Relaxed structures: TiSi

One point defect at a time was put into TiSi: Si vacancy; Ti vacancy; H interstitial. The perfect cell has 32 atoms. Its lattice was held, and the atoms relaxed.

A neutral H interstitial in TiSi (Pnma), 32-atom cell, relaxed in r2SCAN (VASP):
33
Lattice="-6.5141 0 -4.9923 6.5141 0 -4.9923 0 -7.2679 -4.9923" pbc="T T T"
Si 0.287 -6.355 -11.763
Si -2.967 -6.366 -10.715
Si 3.532 -6.394 -10.67
Ti -1.153 -4.542 -10.619
Ti 1.154 -6.379 -9.352
Ti 1.154 -2.706 -9.352
Ti -5.372 -6.361 -9.345
Si -3.577 -4.542 -9.324
Si 2.974 -4.542 -9.274
Si -0.22 -4.542 -8.247
Si 6.219 -4.542 -8.215
Si -0.293 -0.914 -8.205
Ti 4.402 -6.367 -8.128
Ti -2.112 -6.313 -8.119
Ti -2.112 -2.772 -8.119
Ti 4.402 -2.718 -8.128
H -2.435 -4.542 -7.201
Ti -4.371 -4.542 -6.865
Ti 2.121 -4.542 -6.862
Si 0.29 -6.355 -6.768
Si -6.227 -2.73 -6.771
Si 0.29 -2.73 -6.768
Ti -4.407 -0.912 -6.844
Ti 2.107 -0.905 -6.844
Ti -1.162 -4.542 -5.655
Si -2.982 -2.691 -5.677
Si 3.547 -2.719 -5.722
Ti -1.141 -0.909 -5.631
Ti 5.373 -0.908 -5.631
Ti 1.142 -2.724 -4.352
Si -3.541 -0.885 -4.253
Si 2.974 -0.932 -4.253
Si -0.293 -0.903 -3.213

A neutral H interstitial in TiSi (Pnma), 32-atom cell, relaxed in PBEsol (Quantum ESPRESSO):
33
Lattice="-6.4558 0 -4.9623 6.4558 0 -4.9623 0 -7.2392 -4.9623" pbc="T T T"
Si 0.285 -6.33 -11.682
Si -2.94 -6.341 -10.66
Si 3.503 -6.366 -10.618
Ti -1.144 -4.524 -10.559
Ti 1.145 -6.354 -9.291
Ti -5.323 -6.336 -9.283
Si -3.546 -4.524 -9.254
Ti 1.145 -2.695 -9.291
Si 2.945 -4.524 -9.207
Si -0.22 -4.524 -8.205
Si 6.163 -4.524 -8.174
Si -0.292 -0.91 -8.165
Ti -2.091 -6.29 -8.076
Ti 4.364 -6.34 -8.085
Ti -2.091 -2.759 -8.076
Ti 4.364 -2.709 -8.085
H -2.412 -4.524 -7.164
Ti -4.336 -4.524 -6.818
Ti 2.1 -4.524 -6.816
Ti -4.369 -0.908 -6.799
Ti 2.087 -0.902 -6.799
Si 0.289 -6.331 -6.718
Si -6.171 -2.719 -6.72
Si 0.289 -2.718 -6.718
Si -2.953 -2.683 -5.656
Si 3.515 -2.708 -5.697
Ti -1.15 -4.524 -5.622
Ti -1.132 -0.905 -5.602
Ti 5.323 -0.905 -5.602
Ti 1.133 -2.713 -4.321
Si -3.509 -0.883 -4.219
Si 2.947 -0.927 -4.219
Si -0.292 -0.9 -3.203
